Relaxed structures: Na6SbBi

One point defect at a time was put into Na6SbBi: Na interstitial; Li interstitial. The perfect cell has 24 atoms. Its lattice was held, and the atoms relaxed.

A neutral Na interstitial in Na6SbBi (P-6m2), 24-atom cell, relaxed in PBE:
{"group": "P3", "cell": {"a": 9.396, "c": 9.649}, "sites": [["Bi", "3d", 0.3338, 0.3333, 0.9918], ["Na", "1a", 0, 0, 0.4273], ["Na", "1a", 0, 0, 0.9538], ["Na", "1b", "1/3", "2/3", 0.0287], ["Na", "1b", "1/3", "2/3", 0.5603], ["Na", "1c", "2/3", "1/3", 0.3456], ["Na", "1c", "2/3", "1/3", 0.6478], ["Na", "1c", "2/3", "1/3", 0.9961], ["Na", "3d", 0.0189, 0.3669, 0.8262], ["Na", "3d", 0.0502, 0.6635, 0.3281], ["Na", "3d", 0.2854, 0.283, 0.6551], ["Na", "3d", 0.313, 0.0158, 0.16], ["Sb", "3d", 0.3437, 0.01, 0.493]]}

A neutral Li interstitial in Na6SbBi (P-6m2), 24-atom cell, relaxed in PBE:
{"group": "P3", "cell": {"a": 9.396, "c": 9.649}, "sites": [["Bi", "3d", 0.0139, 0.6662, 0.9725], ["Li", "1b", "1/3", "2/3", 0.4697], ["Na", "1a", 0, 0, 0.0118], ["Na", "1a", 0, 0, 0.4884], ["Na", "1b", "1/3", "2/3", 0.1206], ["Na", "1b", "1/3", "2/3", 0.8071], ["Na", "1c", "2/3", "1/3", 0.4549], ["Na", "1c", "2/3", "1/3", 0.9331], ["Na", "3d", 0.0205, 0.6841, 0.3091], ["Na", "3d", 0.307, 0.0065, 0.8057], ["Na", "3d", 0.3504, 0.347, 0.6359], ["Na", "3d", 0.3612, 0.0361, 0.1438], ["Sb", "3d", 0.0207, 0.3544, 0.4746]]}
